Relaxed structures: Ag17Cu3

In Ag17Cu3, one Ag atom in 34 (site 13 of 17) was replaced by Li or Cd. All runs used one cell of 40 atoms, in which the atoms and the lattice relaxed.

Ag17Cu3 (P1), relaxed in r2SCAN:
40
Lattice="-3.1839 -0.5769 -6.8079 6.3727 -7.542 -0.0185 -6.4223 -7.5818 0.0033" pbc="T T T"
Ag -0.029 -11.916 -6.755
Ag -0.004 -4.354 -6.748
Ag -0.739 -9.153 -6.159
Ag -7.137 -9.173 -6.148
Ag -3.836 -13.032 -6.037
Ag -3.811 -5.47 -6.03
Ag -4.515 -10.231 -5.438
Ag 1.882 -10.211 -5.449
Ag -1.3 -14.08 -5.32
Ag -1.275 -6.518 -5.312
Ag -1.958 -11.34 -4.699
Ag -1.933 -3.778 -4.691
Ag -5.129 -7.574 -4.631
Ag 1.268 -7.554 -4.641
Ag 3.786 -8.599 -4.052
Ag 0.616 -12.431 -3.99
Ag -2.611 -8.619 -4.041
Ag 0.64 -4.869 -3.983
Ag -0.039 -9.645 -3.357
Ag -6.437 -9.665 -3.346
Ag 3.226 -5.977 -3.26
Ag -3.171 -5.997 -3.249
Ag 2.5 -10.747 -2.659
Ag -3.897 -10.767 -2.648
Cu -6.974 -7.076 -2.559
Cu -0.577 -7.056 -2.57
Ag -1.292 -11.903 -1.977
Cu -4.617 -8.09 -1.958
Cu 1.781 -8.071 -1.969
Ag -1.267 -4.341 -1.97
Ag 4.42 -9.095 -1.359
Ag -1.978 -9.115 -1.348
Ag -5.144 -5.538 -1.255
Ag 1.253 -5.518 -1.266
Ag 0.585 -10.207 -0.648
Ag -2.497 -6.518 -0.595
Ag 3.9 -6.498 -0.606
Ag 0.61 -2.645 -0.641
Cu -6.417 -7.588 -0.031
Cu -0.019 -7.568 -0.042

Ag17Cu3 (P1), relaxed in PBEsol:
40
Lattice="-3.1432 -0.5508 -6.7378 6.3021 -7.4825 0.0004 -6.3149 -7.4915 0.0128" pbc="T T T"
Ag -0.007 -11.785 -6.662
Ag 0 -4.298 -6.669
Ag -7.011 -9.058 -6.058
Ag -0.703 -9.053 -6.065
Ag -3.761 -12.877 -5.957
Ag -3.755 -5.39 -5.964
Ag -4.43 -10.115 -5.356
Ag 1.879 -10.11 -5.362
Ag -1.259 -13.929 -5.252
Ag -1.252 -6.442 -5.259
Ag -1.905 -11.213 -4.63
Ag -5.043 -7.48 -4.583
Ag 1.265 -7.475 -4.589
Ag -1.899 -3.726 -4.636
Ag -2.552 -8.52 -3.971
Ag 3.756 -8.516 -3.977
Ag 0.63 -12.304 -3.929
Ag 0.636 -4.817 -3.936
Ag -6.321 -9.551 -3.292
Ag -0.012 -9.547 -3.298
Ag -3.121 -5.918 -3.218
Ag 3.187 -5.913 -3.224
Ag -3.817 -10.652 -2.602
Ag 2.492 -10.648 -2.608
Cu -6.878 -6.98 -2.541
Cu -0.569 -6.976 -2.547
Ag -1.25 -11.774 -1.936
Cu -4.512 -7.998 -1.927
Cu 1.797 -7.993 -1.933
Ag -1.243 -4.287 -1.942
Ag -1.921 -9.022 -1.306
Ag 4.388 -9.018 -1.313
Ag -5.066 -5.462 -1.243
Ag 1.242 -5.457 -1.249
Ag 0.604 -10.107 -0.619
Ag -2.46 -6.445 -0.588
Ag 3.848 -6.44 -0.594
Ag 0.611 -2.62 -0.625
Cu -6.312 -7.493 0.002
Cu -0.004 -7.488 -0.004

Ag17Cu3 (P1), relaxed in r2SCAN+rVV10:
40
Lattice="-3.161 -0.5654 -6.7704 6.3332 -7.5154 -0.011 -6.3624 -7.5381 0.006" pbc="T T T"
Ag -0.016 -11.856 -6.709
Ag -0.002 -4.329 -6.707
Ag -7.069 -9.118 -6.105
Ag -0.721 -9.107 -6.113
Ag -3.793 -12.959 -5.997
Ag -3.778 -5.433 -5.995
Ag -4.468 -10.176 -5.4
Ag 1.88 -10.165 -5.408
Ag -1.275 -14.011 -5.286
Ag -1.261 -6.484 -5.283
Ag -1.929 -11.281 -4.665
Ag -1.914 -3.754 -4.663
Ag -5.081 -7.529 -4.607
Ag 1.267 -7.518 -4.615
Ag 0.625 -12.373 -3.961
Ag -2.58 -8.572 -4.008
Ag 3.768 -8.561 -4.016
Ag 0.639 -4.846 -3.958
Ag -6.373 -9.61 -3.322
Ag -0.025 -9.599 -3.33
Ag -3.141 -5.961 -3.232
Ag 3.207 -5.949 -3.24
Ag -3.853 -10.713 -2.627
Ag 2.495 -10.702 -2.636
Cu -0.569 -7.02 -2.558
Cu -6.916 -7.031 -2.549
Ag -1.267 -11.842 -1.959
Cu 1.785 -8.034 -1.952
Ag -1.253 -4.316 -1.956
Cu -4.563 -8.045 -1.943
Ag -1.949 -9.07 -1.331
Ag 4.399 -9.059 -1.34
Ag 1.248 -5.491 -1.256
Ag -5.1 -5.502 -1.248
Ag 0.595 -10.16 -0.637
Ag -2.473 -6.484 -0.592
Ag 3.874 -6.473 -0.6
Ag 0.609 -2.634 -0.634
Cu -6.358 -7.543 -0.019
Cu -0.01 -7.531 -0.028

Ag17Cu3 (P1), relaxed in HSE06:
40
Lattice="-3.2143 -0.5803 -6.8796 6.4329 -7.6173 -0.0159 -6.4707 -7.6472 -0.001" pbc="T T T"
Ag -0.024 -12.027 -6.826
Ag -0.005 -4.394 -6.817
Ag -7.184 -9.257 -6.205
Ag -0.732 -9.242 -6.213
Ag -3.866 -13.146 -6.107
Ag -3.847 -5.514 -6.098
Ag -4.547 -10.328 -5.489
Ag 1.905 -10.313 -5.497
Ag -1.307 -14.211 -5.388
Ag -1.288 -6.578 -5.379
Ag -1.967 -11.444 -4.75
Ag -5.17 -7.642 -4.69
Ag 1.282 -7.627 -4.697
Ag -1.948 -3.811 -4.741
Ag -2.624 -8.7 -4.077
Ag 3.828 -8.685 -4.085
Ag 0.625 -12.55 -4.035
Ag 0.644 -4.918 -4.027
Ag -6.482 -9.754 -3.381
Ag -0.03 -9.739 -3.388
Ag -3.202 -6.045 -3.295
Ag 3.25 -6.03 -3.303
Ag -3.922 -10.87 -2.679
Ag 2.53 -10.855 -2.686
Cu -7.046 -7.129 -2.605
Cu -0.594 -7.115 -2.613
Ag -1.297 -12.01 -1.999
Cu -4.625 -8.166 -1.986
Cu 1.827 -8.151 -1.993
Ag -1.279 -4.377 -1.991
Ag -1.979 -9.204 -1.355
Ag 4.473 -9.189 -1.363
Ag -5.189 -5.578 -1.277
Ag 1.263 -5.563 -1.284
Ag 0.602 -10.303 -0.653
Ag -2.526 -6.574 -0.608
Ag 3.926 -6.559 -0.616
Ag 0.621 -2.67 -0.644
Cu -6.469 -7.65 -0.011
Cu -0.017 -7.635 -0.018

Li substituting for Ag (site 13 of 17) in Ag17Cu3 (P1), 1 in 34, relaxed in r2SCAN:
40
Lattice="-3.1783 -0.5553 -6.7911 6.3719 -7.5384 0.0001 -6.403 -7.5624 0.0219" pbc="T T T"
Ag -0.017 -11.89 -6.724
Ag 0.007 -4.332 -6.714
Ag -7.111 -9.138 -6.116
Ag -0.732 -9.112 -6.106
Ag -3.808 -12.988 -5.993
Ag -3.813 -5.462 -6.002
Ag -4.484 -10.186 -5.386
Ag 1.887 -10.195 -5.408
Ag -1.277 -14.049 -5.291
Ag -1.287 -6.482 -5.255
Ag -1.939 -11.299 -4.658
Ag -1.941 -3.768 -4.676
Ag -5.103 -7.533 -4.59
Ag 1.277 -7.531 -4.619
Ag 0.635 -12.405 -3.959
Ag 3.793 -8.579 -4.021
Ag -2.604 -8.538 -3.962
Ag 0.641 -4.853 -3.956
Ag -6.418 -9.643 -3.319
Ag -0.023 -9.619 -3.322
Li -3.183 -5.958 -3.245
Ag 3.231 -5.957 -3.244
Ag -3.872 -10.735 -2.609
Ag 2.511 -10.74 -2.633
Cu -6.941 -7.053 -2.55
Cu -0.546 -7.046 -2.536
Ag -1.288 -4.362 -1.985
Ag -1.267 -11.879 -1.942
Cu -4.605 -8.086 -1.927
Cu 1.805 -8.047 -1.935
Ag -1.947 -9.099 -1.308
Ag 4.427 -9.092 -1.331
Ag -5.112 -5.529 -1.272
Ag 1.259 -5.498 -1.24
Ag 0.605 -10.185 -0.619
Ag -2.511 -6.506 -0.644
Ag 3.902 -6.495 -0.596
Ag 0.602 -2.659 -0.631
Cu -6.396 -7.568 -0.013
Cu -0.015 -7.537 0.007

Li substituting for Ag (site 13 of 17) in Ag17Cu3 (P1), 1 in 34, relaxed in PBEsol:
40
Lattice="-3.1432 -0.5324 -6.7205 6.304 -7.4822 0.0198 -6.3025 -7.4788 0.0264" pbc="T T T"
Cu -3.144 -7.999 -6.683
Ag -0.001 -11.768 -6.63
Ag 0.008 -4.281 -6.634
Ag -6.996 -9.032 -6.031
Ag -0.703 -9.02 -6.014
Ag -3.741 -12.844 -5.917
Ag -3.763 -5.387 -5.938
Ag -4.407 -10.078 -5.308
Ag 1.879 -10.099 -5.323
Ag -1.242 -13.908 -5.224
Ag -1.266 -6.411 -5.202
Ag -1.893 -11.182 -4.591
Ag 1.271 -7.457 -4.565
Ag -1.91 -3.719 -4.622
Ag -5.026 -7.446 -4.542
Ag 0.644 -12.286 -3.899
Ag 3.76 -8.502 -3.948
Ag -2.551 -8.449 -3.899
Ag 0.637 -4.804 -3.909
Ag -6.313 -9.539 -3.269
Ag -0.001 -9.528 -3.266
Li -3.136 -5.881 -3.216
Ag 3.192 -5.899 -3.205
Ag -3.798 -10.629 -2.567
Ag 2.5 -10.647 -2.583
Cu -6.856 -6.964 -2.534
Cu -0.538 -6.972 -2.514
Ag -1.265 -4.31 -1.958
Ag -1.23 -11.76 -1.904
Cu -4.513 -8.003 -1.896
Cu 1.816 -7.978 -1.901
Ag -1.896 -9.014 -1.272
Ag 4.392 -9.02 -1.286
Ag -5.04 -5.46 -1.262
Ag 1.247 -5.442 -1.223
Ag 0.622 -10.095 -0.592
Ag -2.473 -6.439 -0.634
Ag 3.852 -6.44 -0.581
Ag 0.603 -2.636 -0.615
Cu -6.299 -7.481 0.013

Li substituting for Ag (site 13 of 17) in Ag17Cu3 (P1), 1 in 34, relaxed in r2SCAN+rVV10:
40
Lattice="-3.1609 -0.5451 -6.7522 6.3339 -7.5142 0.011 -6.3487 -7.5244 0.021" pbc="T T T"
Ag -0.011 -11.836 -6.673
Cu -3.169 -8.052 -6.734
Ag 0.005 -4.311 -6.669
Ag -7.053 -9.091 -6.074
Ag -0.722 -9.069 -6.057
Ag -3.771 -12.923 -5.954
Ag -3.787 -5.429 -5.967
Ag 1.879 -10.151 -5.365
Ag -1.259 -13.987 -5.255
Ag -4.443 -10.137 -5.346
Ag -1.279 -6.449 -5.221
Ag -1.915 -11.245 -4.622
Ag -5.062 -7.494 -4.566
Ag 1.272 -7.497 -4.589
Ag -1.927 -3.747 -4.647
Ag 3.771 -8.544 -3.983
Ag 0.64 -12.353 -3.927
Ag -2.579 -8.494 -3.927
Ag 0.64 -4.83 -3.93
Ag -6.363 -9.595 -3.296
Ag -0.013 -9.577 -3.294
Li -3.158 -5.925 -3.229
Ag 3.211 -5.932 -3.22
Ag -3.833 -10.688 -2.589
Ag 2.503 -10.701 -2.608
Cu -6.893 -7.014 -2.541
Cu -0.542 -7.014 -2.523
Ag -1.278 -4.341 -1.973
Ag -1.246 -11.826 -1.923
Cu -4.559 -8.047 -1.914
Cu 1.805 -8.016 -1.917
Ag -1.922 -9.063 -1.29
Ag 4.403 -9.06 -1.309
Ag -5.07 -5.5 -1.269
Ag 1.253 -5.475 -1.229
Ag 0.613 -10.145 -0.607
Ag -2.489 -6.479 -0.643
Ag 3.877 -6.471 -0.586
Ag 0.6 -2.649 -0.625
Cu -6.343 -7.529 -0.007

Li substituting for Ag (site 13 of 17) in Ag17Cu3 (P1), 1 in 34, relaxed in HSE06:
40
Lattice="-3.202 -0.5558 -6.8644 6.4349 -7.6192 -0.001 -6.4478 -7.6278 0.0256" pbc="T T T"
Ag 0 -12.003 -6.795
Cu -3.212 -8.165 -6.833
Ag 0.015 -4.373 -6.788
Ag -7.146 -9.22 -6.169
Ag -0.713 -9.204 -6.163
Ag -3.828 -13.104 -6.057
Ag -3.841 -5.503 -6.068
Ag 1.919 -10.301 -5.458
Ag -1.273 -14.182 -5.355
Ag -4.507 -10.285 -5.435
Ag -1.291 -6.542 -5.327
Ag -1.939 -11.406 -4.708
Ag 1.297 -7.606 -4.678
Ag -1.948 -3.798 -4.728
Ag -5.136 -7.6 -4.641
Ag 3.841 -8.668 -4.06
Ag 0.653 -12.526 -4.002
Ag -2.608 -8.626 -4.005
Ag 0.649 -4.901 -4.001
Ag -0.007 -9.716 -3.353
Ag -6.455 -9.732 -3.346
Li -3.204 -6.003 -3.287
Ag 3.258 -6.013 -3.289
Ag 2.549 -10.849 -2.661
Ag -3.889 -10.839 -2.635
Cu -7.009 -7.104 -2.591
Cu -0.558 -7.107 -2.579
Ag -1.266 -11.989 -1.961
Cu 1.856 -8.133 -1.962
Ag -1.294 -4.394 -2.003
Cu -4.611 -8.164 -1.945
Ag -1.945 -9.189 -1.316
Ag 4.486 -9.191 -1.338
Ag -5.154 -5.569 -1.285
Ag 1.269 -5.547 -1.259
Ag 0.626 -10.288 -0.622
Ag -2.532 -6.563 -0.646
Ag 3.93 -6.559 -0.609
Ag 0.616 -2.687 -0.633
Cu -6.445 -7.63 0.016

Cd substituting for Ag (site 13 of 17) in Ag17Cu3 (P1), 1 in 34, relaxed in r2SCAN:
40
Lattice="-3.199 -0.6241 -6.8222 6.3735 -7.5153 -0.0591 -6.4658 -7.5911 -0.0422" pbc="T T T"
Ag -0.066 -11.936 -6.834
Ag -0.016 -4.382 -6.784
Ag -7.196 -9.213 -6.218
Ag -0.767 -9.183 -6.232
Ag -3.891 -13.059 -6.117
Ag -3.833 -5.509 -6.071
Ag -4.575 -10.261 -5.517
Ag 1.857 -10.225 -5.521
Ag -1.345 -14.094 -5.4
Ag -1.277 -6.548 -5.357
Ag -2.007 -11.365 -4.779
Ag -5.181 -7.609 -4.67
Ag 1.258 -7.572 -4.687
Ag -1.946 -3.8 -4.725
Ag 0.571 -12.428 -4.066
Ag -2.651 -8.66 -4.129
Ag 3.774 -8.605 -4.116
Ag 0.634 -4.887 -4.013
Ag -6.495 -9.697 -3.412
Ag -0.077 -9.653 -3.425
Cd -3.191 -6.029 -3.275
Ag 3.224 -5.986 -3.292
Ag -3.948 -10.783 -2.721
Ag 2.471 -10.728 -2.723
Cu -7.023 -7.096 -2.601
Cu -0.567 -7.069 -2.599
Ag -1.337 -11.896 -2.05
Cu -4.685 -8.12 -1.999
Cu 1.77 -8.069 -2.02
Ag -1.272 -4.342 -1.992
Ag -2.027 -9.109 -1.419
Ag 4.408 -9.075 -1.42
Ag -5.189 -5.551 -1.276
Ag 1.255 -5.514 -1.291
Ag 0.548 -10.192 -0.712
Ag 0.605 -2.645 -0.656
Ag -2.51 -6.516 -0.605
Ag 3.907 -6.479 -0.635
Cu -6.467 -7.601 -0.072
Cu -0.035 -7.566 -0.088

Cd substituting for Ag (site 13 of 17) in Ag17Cu3 (P1), 1 in 34, relaxed in PBEsol:
40
Lattice="-3.1607 -0.5822 -6.7438 6.3103 -7.4661 -0.023 -6.3564 -7.5029 -0.0181" pbc="T T T"
Ag -0.038 -11.802 -6.71
Ag -0.011 -4.318 -6.688
Ag -7.067 -9.089 -6.103
Ag -0.726 -9.078 -6.109
Ag -3.811 -12.901 -6.003
Ag -3.778 -5.418 -5.991
Ag -4.483 -10.141 -5.404
Ag 1.86 -10.123 -5.405
Ag -1.298 -13.944 -5.299
Ag -1.255 -6.466 -5.285
Ag -1.949 -11.235 -4.679
Ag -1.911 -3.738 -4.659
Ag -5.092 -7.509 -4.607
Ag 1.258 -7.491 -4.613
Ag 0.591 -12.304 -3.977
Ag -2.587 -8.554 -4.026
Ag 3.75 -8.519 -4.016
Ag 0.63 -4.832 -3.951
Ag -6.374 -9.578 -3.335
Ag -0.043 -9.556 -3.34
Cd -3.143 -5.937 -3.234
Ag 3.187 -5.919 -3.24
Ag -3.861 -10.668 -2.648
Ag 2.47 -10.631 -2.647
Cu -6.924 -6.999 -2.568
Cu -0.556 -6.994 -2.557
Ag -1.287 -11.775 -1.981
Cu 1.792 -7.994 -1.962
Ag -1.248 -4.287 -1.955
Cu -4.573 -8.028 -1.95
Ag -1.96 -9.024 -1.351
Ag 4.385 -9.007 -1.35
Ag -5.11 -5.474 -1.254
Ag 1.246 -5.455 -1.262
Ag 0.576 -10.101 -0.658
Ag -2.475 -6.447 -0.592
Ag 3.859 -6.43 -0.611
Ag 0.608 -2.621 -0.634
Cu -0.015 -7.49 -0.033
Cu -0.002 -0.003 -0.007

Cd substituting for Ag (site 13 of 17) in Ag17Cu3 (P1), 1 in 34, relaxed in r2SCAN+rVV10:
40
Lattice="-3.181 -0.6105 -6.7849 6.3356 -7.4848 -0.0457 -6.411 -7.5463 -0.0395" pbc="T T T"
Ag -0.059 -11.87 -6.783
Ag -0.018 -4.354 -6.74
Ag -7.138 -9.155 -6.174
Ag -0.755 -9.131 -6.182
Ag -3.855 -12.981 -6.073
Ag -3.806 -5.468 -6.036
Ag -4.534 -10.202 -5.475
Ag 1.85 -10.172 -5.474
Ag -1.327 -14.018 -5.361
Ag -1.269 -6.51 -5.325
Ag -1.984 -11.3 -4.74
Ag 1.254 -7.531 -4.655
Ag -1.932 -3.773 -4.696
Ag -5.138 -7.562 -4.647
Ag -2.625 -8.608 -4.089
Ag 3.753 -8.561 -4.074
Ag 0.576 -12.364 -4.032
Ag 0.63 -4.861 -3.986
Ag -6.438 -9.638 -3.387
Ag -0.066 -9.602 -3.393
Cd -3.167 -5.988 -3.257
Ag 3.204 -5.954 -3.267
Ag -3.909 -10.725 -2.696
Ag 2.463 -10.677 -2.694
Cu -6.969 -7.05 -2.591
Cu -0.563 -7.031 -2.582
Ag -1.316 -11.832 -2.027
Cu -4.633 -8.072 -1.985
Cu 1.772 -8.029 -1.998
Ag -1.261 -4.315 -1.978
Ag -2 -9.063 -1.397
Ag 4.386 -9.034 -1.395
Ag -5.147 -5.514 -1.27
Ag 1.249 -5.485 -1.279
Ag 0.556 -10.142 -0.695
Ag -2.491 -6.48 -0.603
Ag 3.881 -6.451 -0.625
Ag 0.603 -2.631 -0.649
Cu -6.413 -7.553 -0.061
Cu -0.029 -7.526 -0.069

Cd substituting for Ag (site 13 of 17) in Ag17Cu3 (P1), 1 in 34, relaxed in HSE06:
40
Lattice="-3.2308 -0.6294 -6.8862 6.4365 -7.5781 -0.0596 -6.5337 -7.6578 -0.0406" pbc="T T T"
Ag -0.069 -12.036 -6.898
Ag -0.017 -4.419 -6.848
Ag -7.261 -9.298 -6.265
Ag -0.767 -9.265 -6.28
Ag -3.937 -13.169 -6.176
Ag -3.877 -5.554 -6.132
Ag -4.621 -10.356 -5.559
Ag 1.876 -10.318 -5.565
Ag -1.366 -14.215 -5.458
Ag -1.295 -6.603 -5.414
Ag -2.029 -11.461 -4.823
Ag -1.965 -3.832 -4.77
Ag -5.235 -7.677 -4.722
Ag 1.269 -7.638 -4.737
Ag -2.675 -8.735 -4.158
Ag 0.57 -12.536 -4.106
Ag 3.814 -8.679 -4.149
Ag 0.637 -4.93 -4.053
Ag -0.077 -9.739 -3.452
Ag -6.56 -9.784 -3.439
Cd -3.233 -6.072 -3.316
Ag 3.248 -6.029 -3.332
Ag -3.988 -10.881 -2.745
Ag 2.496 -10.824 -2.749
Cu -7.113 -7.151 -2.637
Cu -0.592 -7.123 -2.636
Ag -1.356 -11.996 -2.067
Cu -4.705 -8.195 -2.023
Cu 1.812 -8.142 -2.043
Ag -1.289 -4.378 -2.01
Ag -2.04 -9.194 -1.422
Ag 4.459 -9.158 -1.425
Ag -5.247 -5.592 -1.292
Ag 1.263 -5.554 -1.307
Ag 0.556 -10.28 -0.714
Ag 0.614 -2.667 -0.66
Ag -2.554 -6.569 -0.616
Ag 3.932 -6.53 -0.645
Cu -0.043 -7.626 -0.061
Cu -0.004 -0.003 -0.005
